Relaxed structures: Na2Te

The crystal structure of Na2Te was changed from P63/mmc to Pnma or Fm-3m. The composition was held, and the atoms and the lattice relaxed within each structure's symmetry.

Na2Te (Pnma), relaxed in PBE (GPAW):
{"group": "Pnma", "cell": {"a": 7.961, "b": 4.808, "c": 9.392}, "sites": [["Na", "4c", 0.028, 0.25, 0.8313], ["Na", "4c", 0.1434, 0.25, 0.4317], ["Te", "4c", 0.2486, 0.75, 0.6175]]}
